Relaxed structures: PdNi5

In PdNi5, every Pd atom was replaced by Mn or Fe. Each began in the structure of PdNi5, and the atoms and the lattice relaxed within its symmetry.

PdNi5 (Cmmm), spin-polarized, relaxed in r2SCAN+rVV10:
{"group": "Cmmm", "cell": {"a": 3.559, "b": 10.628, "c": 3.557}, "sites": [["Ni", "2c", 0, 0.5, 0.5], ["Ni", "4i", 0, 0.3281, 0], ["Ni", "4j", 0, 0.1716, 0.5], ["Pd", "2a", 0, 0, 0]]}

FeNi5 (Cmmm), spin-polarized, relaxed in r2SCAN+rVV10:
{"group": "Cmmm", "cell": {"a": 3.492, "b": 10.418, "c": 3.5}, "sites": [["Fe", "2a", 0, 0, 0], ["Ni", "2c", 0, 0.5, 0.5], ["Ni", "4i", 0, 0.335, 0], ["Ni", "4j", 0, 0.1676, 0.5]]}

FeNi5 (Cmmm), spin-polarized, relaxed in HSE06:
{"group": "Cmmm", "cell": {"a": 3.565, "b": 10.483, "c": 3.573}, "sites": [["Fe", "2a", 0, 0, 0], ["Ni", "2c", 0, 0.5, 0.5], ["Ni", "4i", 0, 0.3333, 0], ["Ni", "4j", 0, 0.167, 0.5]]}

FeNi5 (Cmmm), held on the lattice of PdNi5, spin-polarized, relaxed in r2SCAN:
{"group": "Cmmm", "cell": {"a": 3.572, "b": 10.669, "c": 3.57}, "sites": [["Fe", "2a", 0, 0, 0], ["Ni", "2c", 0, 0.5, 0.5], ["Ni", "4i", 0, 0.3352, 0], ["Ni", "4j", 0, 0.1677, 0.5]]}

FeNi5 (Cmmm), held on the lattice of PdNi5, spin-polarized, relaxed in PBEsol:
{"group": "Cmmm", "cell": {"a": 3.55, "b": 10.605, "c": 3.554}, "sites": [["Fe", "2a", 0, 0, 0], ["Ni", "2c", 0, 0.5, 0.5], ["Ni", "4i", 0, 0.3357, 0], ["Ni", "4j", 0, 0.1672, 0.5]]}

FeNi5 (Cmmm), held on the lattice of PdNi5, spin-polarized, relaxed in r2SCAN+rVV10:
{"group": "Cmmm", "cell": {"a": 3.56, "b": 10.627, "c": 3.557}, "sites": [["Fe", "2a", 0, 0, 0], ["Ni", "2c", 0, 0.5, 0.5], ["Ni", "4i", 0, 0.3351, 0], ["Ni", "4j", 0, 0.1677, 0.5]]}
